Relaxed structures: Sc2AlN3

A uniaxial stress strained Sc2AlN3 along [110]. Positive strain is tensile. Indices refer to the conventional cell of the ordered crystal (I4/mmm). On the cubic axes of the simpler crystal in which Sc and Al aren't told apart, [110] is of the type <100>. The atoms and the rest of the lattice relaxed, so that the only stress is the imposed one.

Sc2AlN3 (I4/mmm), +1% uniaxial strain along [110], relaxed in PBE (Quantum ESPRESSO):
{"group": "Fmmm", "cell": {"a": 4.412, "b": 4.464, "c": 13.032}, "sites": [["Al", "4a", 0, 0, 0], ["N", "4b", 0, 0, 0.5], ["N", "8i", 0, 0, 0.1593], ["Sc", "8i", 0, 0, 0.3375]]}

Sc2AlN3 (I4/mmm), +2% uniaxial strain along [110], relaxed in PBE (Quantum ESPRESSO):
{"group": "Fmmm", "cell": {"a": 4.404, "b": 4.508, "c": 12.998}, "sites": [["Al", "4a", 0, 0, 0], ["N", "4b", 0, 0, 0.5], ["N", "8i", 0, 0, 0.1592], ["Sc", "8i", 0, 0, 0.3374]]}

Sc2AlN3 (I4/mmm), +3% uniaxial strain along [110], relaxed in PBE (Quantum ESPRESSO):
{"group": "Fmmm", "cell": {"a": 4.396, "b": 4.553, "c": 12.966}, "sites": [["Al", "4a", 0, 0, 0], ["N", "4b", 0, 0, 0.5], ["N", "8i", 0, 0, 0.1591], ["Sc", "8i", 0, 0, 0.3374]]}

Sc2AlN3 (I4/mmm), +3% uniaxial strain along [110], other dimensions held, relaxed in PBE (Quantum ESPRESSO):
{"group": "Fmmm", "cell": {"a": 4.42, "b": 4.553, "c": 13.067}, "sites": [["Al", "4a", 0, 0, 0], ["N", "4b", 0, 0, 0.5], ["N", "8i", 0, 0, 0.159], ["Sc", "8i", 0, 0, 0.3378]]}
